Computed properties of Mg3Au2In3Ge (Cm)

This crystal was modelled from Mg3Au2Ga4 (C2/m) by replacing Ga by Ge, then replacing 75% of the Ge by In in an ordered pattern.

Method
Our DFT code relaxed the cell in PBEsol, with our DFT code's soft PAW datasets, plane waves to 420 eV, Gaussian smearing of 0.1 eV. A copy was also relaxed with the hybrid HSE06 (our DFT code) and the machine-learned potential MACE-MPA-0.

Computing times, on virtual CPUs of a shared AMD EPYC server
Method | k-points | One run
PBEsol (our DFT code) | 8×8×4 | 90 s on 1 CPU
r2SCAN (VASP) | 8×8×4 | not given
HSE06 (our DFT code) | 8×8×4 | 82 s on 8 CPUs
MACE-MPA-0 | n/a | under 1 s on 1 CPU
One run is the wall time to compute the 9-atom cell from scratch, at fixed geometry with those k-points, plus any analysis of its bands, orbitals and charges, which differs between methods.

HSE06 tends to make a metal's bands too wide and its moments too large, so a GGA is often nearer to measurement. The density of states is a broadened average over interpolated bands, and can be 20% or more from the value at the Fermi level itself.

Structure
data_Mg3Au2In3Ge
_symmetry_space_group_name_H-M 'Cm'
_symmetry_Int_Tables_number 8
_cell_length_a 12.345
_cell_length_b 4.061
_cell_length_c 9.022
_cell_angle_alpha 90
_cell_angle_beta 121.86
_cell_angle_gamma 90
loop_
_atom_site_label
_atom_site_fract_x
_atom_site_fract_y
_atom_site_fract_z
Mg1 0.9836 0 0.0058
Mg2 0.2906 0 0.3914
Mg3 0.7193 0 0.6237
In1 0.9825 0 0.3319
In2 0.0206 0 0.6734
Ge1 0.2826 0 0.9137
In3 0.7023 0 0.04
Au1 0.4079 0 0.7553
Au2 0.6106 0 0.2647

Properties
Property | PBEsol | HSE06 | MACE-MPA-0
Formation energy (eV/atom) | −0.246 | −0.239 | −0.233
Volume per atom (Å³) | 21.34 | 21.95 | 22.29
Bulk modulus (GPa) | n/a | n/a | 49
Density of states within 0.4 eV of E_F (states/eV per atom) | 0.35 | 0.29 | n/a

It has no band gap in PBEsol. It has none in HSE06 either.

Stability
At 0 K, MACE-MPA-0 finds a vibration that is very soft or unstable.